Relaxed structures: Pd2Au3In

The amount of Ga in Pd2Au3In was varied, by putting it in place of one In atom in cells of 36 and 24 atoms. In each cell the atoms and the lattice relaxed.

Pd2Au3In (Fddd), relaxed in PBEsol:
{"group": "Fddd", "origin": 2, "cell": {"a": 5.759, "b": 8.07, "c": 17.094}, "sites": [["Au", "8b", 0.125, 0.125, 0.625], ["Au", "16g", 0.125, 0.125, 0.4596], ["In", "8a", 0.125, 0.125, 0.125], ["Pd", "16g", 0.125, 0.125, 0.2928]]}

Pd2Au3In (Fddd), relaxed in HISS:
{"group": "Fddd", "origin": 2, "cell": {"a": 5.815, "b": 8.123, "c": 17.2}, "sites": [["Au", "8b", 0.125, 0.125, 0.625], ["Au", "16g", 0.125, 0.125, 0.4593], ["In", "8a", 0.125, 0.125, 0.125], ["Pd", "16g", 0.125, 0.125, 0.2931]]}

Pd2Au3In (Fddd), relaxed in HSE06:
{"group": "Fddd", "origin": 2, "cell": {"a": 5.824, "b": 8.14, "c": 17.228}, "sites": [["Au", "8b", 0.125, 0.125, 0.625], ["Au", "16g", 0.125, 0.125, 0.4594], ["In", "8a", 0.125, 0.125, 0.125], ["Pd", "16g", 0.125, 0.125, 0.2931]]}

Ga substituting for In in Pd2Au3In (Fddd), 16.7% Ga, relaxed in r2SCAN:
{"group": "F222", "cell": {"a": 8.102, "b": 17.201, "c": 17.405}, "sites": [["Au", "4a", 0, 0, 0], ["Au", "4d", 0.25, 0.25, 0.75], ["Au", "8f", 0, 0.1661, 0], ["Au", "8g", 0, 0, 0.3333], ["Au", "8h", 0.25, 0.25, 0.0842], ["Au", "8i", 0.25, 0.0848, 0.75], ["Au", "16k", 0.0043, 0.1665, 0.3323], ["Au", "16k", 0.2499, 0.0837, 0.0828], ["Ga", "4c", 0.25, 0.25, 0.25], ["In", "4b", 0, 0, 0.5], ["In", "8g", 0, 0, 0.167], ["In", "8h", 0.25, 0.25, 0.584], ["Pd", "8f", 0, 0.1676, 0.5], ["Pd", "8i", 0.25, 0.0832, 0.25], ["Pd", "16k", 0.0064, 0.1693, 0.1685], ["Pd", "16k", 0.2489, 0.0836, 0.9155]]}

Ga substituting for In in Pd2Au3In (Fddd), 16.7% Ga, relaxed in PBEsol:
{"group": "F222", "cell": {"a": 8.018, "b": 17.1, "c": 17.248}, "sites": [["Au", "4b", 0, 0, 0.5], ["Au", "4c", 0.25, 0.25, 0.25], ["Au", "8f", 0, 0.1658, 0.5], ["Au", "8g", 0, 0, 0.1667], ["Au", "8h", 0.25, 0.25, 0.5842], ["Au", "8i", 0.25, 0.0851, 0.25], ["Au", "16k", 0.0042, 0.1663, 0.8324], ["Au", "16k", 0.2499, 0.084, 0.5829], ["Ga", "4d", 0.25, 0.25, 0.75], ["In", "4a", 0, 0, 0], ["In", "8g", 0, 0, 0.333], ["In", "8h", 0.25, 0.25, 0.0839], ["Pd", "8f", 0, 0.1677, 0], ["Pd", "8i", 0.25, 0.0831, 0.75], ["Pd", "16k", 0.0062, 0.1693, 0.6685], ["Pd", "16k", 0.249, 0.0834, 0.4156]]}

Ga substituting for In in Pd2Au3In (Fddd), 25% Ga, relaxed in r2SCAN:
{"group": "C222", "cell": {"a": 8.024, "b": 17.305, "c": 5.803}, "sites": [["Au", "2b", 0, 0.5, 0], ["Au", "2d", 0, 0, 0.5], ["Au", "4g", 0, 0.333, 0], ["Au", "4h", 0, 0.1645, 0.5], ["Au", "4k", 0.25, 0.25, 0.2493], ["Au", "8l", 0.245, 0.4167, 0.252], ["Ga", "2c", 0, 0.5, 0.5], ["In", "2a", 0, 0, 0], ["In", "4k", 0.25, 0.25, 0.7494], ["Pd", "4g", 0, 0.165, 0], ["Pd", "4h", 0, 0.3319, 0.5], ["Pd", "8l", 0.2425, 0.4197, 0.7443]]}

Ga substituting for In in Pd2Au3In (Fddd), 25% Ga, relaxed in PBEsol:
{"group": "C222", "cell": {"a": 7.983, "b": 17.141, "c": 5.742}, "sites": [["Au", "2b", 0, 0.5, 0], ["Au", "2d", 0, 0, 0.5], ["Au", "4g", 0, 0.3355, 0], ["Au", "4h", 0, 0.1666, 0.5], ["Au", "4k", 0.25, 0.25, 0.2501], ["Au", "8l", 0.2455, 0.0836, 0.2481], ["Ga", "2a", 0, 0, 0], ["In", "2c", 0, 0.5, 0.5], ["In", "4k", 0.25, 0.25, 0.7505], ["Pd", "4g", 0, 0.1675, 0], ["Pd", "4h", 0, 0.3345, 0.5], ["Pd", "8l", 0.2433, 0.0804, 0.7551]]}

Ga substituting for In in Pd2Au3In (Fddd), 25% Ga, relaxed in HISS:
{"group": "C222", "cell": {"a": 8.015, "b": 17.269, "c": 5.806}, "sites": [["Au", "2b", 0, 0.5, 0], ["Au", "2d", 0, 0, 0.5], ["Au", "4g", 0, 0.3354, 0], ["Au", "4h", 0, 0.1669, 0.5], ["Au", "4k", 0.25, 0.25, 0.2505], ["Au", "8l", 0.2451, 0.0834, 0.2477], ["Ga", "2a", 0, 0, 0], ["In", "2c", 0, 0.5, 0.5], ["In", "4k", 0.25, 0.25, 0.7505], ["Pd", "4g", 0, 0.1684, 0], ["Pd", "4h", 0, 0.3344, 0.5], ["Pd", "8l", 0.2431, 0.0802, 0.755]]}

Ga substituting for In in Pd2Au3In (Fddd), 25% Ga, relaxed in HSE06:
{"group": "C222", "cell": {"a": 8.028, "b": 17.308, "c": 5.815}, "sites": [["Au", "2b", 0, 0.5, 0], ["Au", "2d", 0, 0, 0.5], ["Au", "4g", 0, 0.3356, 0], ["Au", "4h", 0, 0.1668, 0.5], ["Au", "4k", 0.25, 0.25, 0.2505], ["Au", "8l", 0.2451, 0.0835, 0.248], ["Ga", "2a", 0, 0, 0], ["In", "2c", 0, 0.5, 0.5], ["In", "4k", 0.25, 0.25, 0.7505], ["Pd", "4g", 0, 0.1684, 0], ["Pd", "4h", 0, 0.3345, 0.5], ["Pd", "8l", 0.2427, 0.08, 0.7556]]}
